LaSbTe4 (P-6m2)

This crystal was built from BiNbTe4 (P-6m2; itself made from WTe2 by substitution) by replacing Nb by Sb, then replacing Bi by La.

Structure relaxed by PBE+D3(BJ) in the program GPAW.

Computing times, on virtual CPUs of a shared server
Method | k-points | One run
PBE+D3(BJ) (GPAW) | 11×11×3 | 3.1 min on 2 CPUs
r2SCAN+D4 (VASP) | 11×11×3 | not given
One run is the wall time to compute the 6-atom cell from scratch, at fixed geometry with those k-points, plus any analysis of its bands, orbitals and charges, which differs between methods.

A machine-learned potential finds that this structure, once disturbed, distorts and gains at least 187 meV per atom. The density of states is a broadened average over interpolated bands, and can be 20% or more from the value at the Fermi level itself.

Method | Formation energy (eV/atom) | Volume per atom (Å³) | Density of states at E_F (states/eV per atom)
PBE+D3(BJ) | −0.424 | 33.64 | 0.63

It has no band gap in PBE+D3(BJ), and the states at the Fermi level are mainly Te p.

The crystal is hexagonal (P-6m2). Its primitive cell in POSCAR format:
LaSbTe4
1.0
4.3721 0 0
-2.1861 3.7864 0
0 0 12.1935
Sb Te La
1 4 1
Direct
0 0 0
0 0 0.6561
0.3333 0.6667 0.8538
0.3333 0.6667 0.1462
0 0 0.3439
0.3333 0.6667 0.5